Relaxed structures: GdCu2Si2

Films of GdCu2Si2 with (100) faces were cut to different thicknesses. Each has the bulk's composition, and bare surfaces. The in-plane lattice was held at the bulk's, and all atoms relaxed.

GdCu2Si2 (I4/mmm), spin-polarized, relaxed in PBEsol (VASP):
{"group": "I4/mmm", "cell": {"a": 3.958, "c": 9.866}, "sites": [["Cu", "4d", 0, 0.5, 0.25], ["Gd", "2a", 0, 0, 0], ["Si", "4e", 0, 0, 0.381]]}

The (100) surface of GdCu2Si2 (I4/mmm), 4.0 Å film, spin-polarized, relaxed in PBEsol (VASP):
10
Lattice="9.8662 0 0 0 3.9579 0 0 0 14.9791" pbc="T T F"
Si 1.209 1.979 6.389
Si 8.657 1.979 6.389
Cu 2.436 0 6.643
Cu 7.43 0 6.643
Gd 4.933 1.979 6.714
Gd 0 0 8.265
Cu 2.497 1.979 8.336
Cu 7.369 1.979 8.336
Si 3.724 0 8.59
Si 6.142 0 8.59

The (100) surface of GdCu2Si2 (I4/mmm), 5.9 Å film, spin-polarized, relaxed in PBEsol (VASP):
15
Lattice="9.8662 0 0 0 3.9579 0 0 0 16.9581" pbc="T T F"
Si 1.177 1.979 6.361
Si 8.689 1.979 6.361
Cu 2.375 0 6.619
Cu 7.491 0 6.619
Gd 4.933 1.979 6.593
Gd 0 0 8.479
Si 3.753 0 8.479
Si 6.114 0 8.479
Cu 2.407 1.979 8.479
Cu 7.459 1.979 8.479
Cu 2.375 0 10.339
Cu 7.491 0 10.339
Gd 4.933 1.979 10.366
Si 1.177 1.979 10.597
Si 8.689 1.979 10.597

The (100) surface of GdCu2Si2 (I4/mmm), 7.9 Å film, spin-polarized, relaxed in PBEsol (VASP):
20
Lattice="9.8662 0 0 0 3.9579 0 0 0 18.9372" pbc="T T F"
Si 1.19 1.979 6.368
Si 8.676 1.979 6.368
Cu 2.371 0 6.62
Cu 7.495 0 6.62
Gd 4.933 1.979 6.579
Gd 0 0 8.48
Si 3.76 0 8.467
Si 6.107 0 8.467
Cu 2.446 1.979 8.464
Cu 7.42 1.979 8.464
Cu 2.487 0 10.473
Cu 7.38 0 10.473
Si 1.174 1.979 10.47
Gd 4.933 1.979 10.457
Si 8.693 1.979 10.47
Cu 2.562 1.979 12.317
Cu 7.304 1.979 12.317
Gd 0 0 12.358
Si 3.743 0 12.569
Si 6.123 0 12.569
